Relaxed structures: Fe2Co3Pd

The amount of Ni in Fe2Co3Pd was varied, by putting it in place of one Co atom (site 3 of 3) in cells of 24 and 12 atoms. In each cell the atoms and the lattice relaxed.

Fe2Co3Pd (P3m1), spin-polarized, relaxed in PBEsol (VASP):
{"group": "P3m1", "cell": {"a": 2.543, "c": 12.331}, "sites": [["Co", "1b", "1/3", "2/3", 0.4258], ["Co", "1c", "2/3", "1/3", 0.5814], ["Co", "1c", "2/3", "1/3", 0.9049], ["Fe", "1b", "1/3", "2/3", 0.7447], ["Fe", "1c", "2/3", "1/3", 0.2609], ["Pd", "1b", "1/3", "2/3", 0.0823]]}

Ni substituting for Co (site 3 of 3) in Fe2Co3Pd (P3m1), 8.33% Ni, spin-polarized, relaxed in PBEsol (VASP):
{"group": "P3m1", "cell": {"a": 5.082, "c": 12.334}, "sites": [["Co", "1a", 0, 0, 0.5813], ["Co", "1b", "1/3", "2/3", 0.4259], ["Co", "3d", 0.0001, 0.5, 0.5815], ["Co", "3d", 0.3334, 0.1667, 0.4257], ["Co", "3d", 0.5006, 0.0012, 0.9039], ["Fe", "1a", 0, 0, 0.2617], ["Fe", "1b", "1/3", "2/3", 0.7447], ["Fe", "3d", 0.0004, 0.5002, 0.2603], ["Fe", "3d", 0.3339, 0.1669, 0.7459], ["Ni", "1a", 0, 0, 0.9052], ["Pd", "1b", "1/3", "2/3", 0.0813], ["Pd", "3d", 0.3331, 0.1665, 0.0827]]}

Ni substituting for Co (site 3 of 3) in Fe2Co3Pd (P3m1), 16.7% Ni, spin-polarized, relaxed in PBEsol (VASP):
12
Lattice="2.5405 0 0 -1.2702 2.2001 0 0 0 24.684" pbc="T T T"
Pd 0 1.467 1.012
Fe 1.27 0.733 3.213
Co 0 1.467 5.252
Co 1.27 0.733 7.165
Fe 0 1.467 9.209
Ni 1.27 0.733 11.162
Pd 0 1.467 13.374
Fe 1.27 0.733 15.565
Co 0 1.467 17.597
Co 1.27 0.733 19.52
Fe 0 1.467 21.531
Co 1.27 0.733 23.504
